SrCuRuGe2 (I-4m2)

This crystal was derived from SrNiRuGe2 (I-4m2) by replacing Ni by Cu.

How was it computed?
r2SCAN: meta-GGA DFT (our DFT code), gave the structure
HSE06: hybrid DFT (our DFT code), relaxed for itself

Computing times, on virtual CPUs of a shared AMD EPYC server
Method | k-points | One run
r2SCAN (our DFT code) | 9×9×9 | 59 s on 1 CPU
r2SCAN+rVV10 (our DFT code) | 9×9×9 | 41 s on 1 CPU
HSE06 (our DFT code) | 7×7×7 | 53 s on 4 CPUs
HISS (our DFT code) | 7×7×7 | 60 s on 4 CPUs
PBEsol+DMFT (w2dynamics) | 10×10×10 | not given
One run is the wall time to compute the 5-atom cell from scratch, at fixed geometry with those k-points, plus any analysis of its bands, orbitals and charges, which differs between methods. DMFT's k-points and times are for primitive cells, which can have fewer atoms, and one run covers its bands and all the iterations of its loop.

The plasma energy is the unscreened one, from the bands' slopes on the Fermi surface, which was sampled on a fine grid of its own, and not on the k-mesh. It is not the plasmon's energy, which is shifted by transitions between bands. Among metals that have been measured, Drude fits to optical data mostly come within 10% of such values for simple and noble metals. They are up to about 40% lower for transition metals and their compounds, and lower still for strongly correlated ones. The mean over directions is a root mean square. The resistivity is only the part that phonons cause in a perfect, ordered crystal, by the Boltzmann equation with harmonic phonons and no thermal expansion. In tests, half of 74 compounds measured 1.1 to 2 times r2SCAN's value, or 1.2 to 2.1 times PBEsol's, in part from their defects. A quarter measured more, carbides often several times as much, and a few about a third less than was computed. The mean over directions is the inverse of the mean conductivity, and is near a polycrystal's value. HSE06 tends to make a metal's bands too wide and its moments too large, so a GGA is often nearer to measurement.

What does the calculation predict?
Property | Method and value
Formation energy (eV/atom) | r2SCAN gives −0.398, HSE06 gives −0.376
Volume per atom (Å³) | r2SCAN gives 18.98, HSE06 gives 18.91
Resistivity from phonons at 300 K (mean over directions), in μΩ cm | r2SCAN gives 39.3
Drude plasma energy (mean over directions), in eV | r2SCAN gives 4.01

It has no band gap in r2SCAN. It has none in HSE06 or HISS either. GAM in the program VASP disagrees on the formation energy, giving −0.064 eV/atom. Dynamical mean-field theory (PBEsol+DMFT in w2dynamics; U = 4.7 eV and J = 0.62 eV on Ru d) describes the paramagnet at 600 K. Such results depend on U and J. The paramagnet is a Fermi liquid. It has a mass enhancement of 1.1 and no large unscreened d moment.

What is known of its stability?
At 0 K, r2SCAN finds no imaginary vibration in a supercell of 320 atoms.

Where are the atoms?
Tetragonal, I-4m2 (No. 119), with a = 4.128 Å, c = 11.135 Å
Cu 2c (0, 1/2, 1/4)
Ge 4e (0, 0, 0.3675)
Sr 2a (0, 0, 0)
Ru 2d (1/2, 0, 1/4)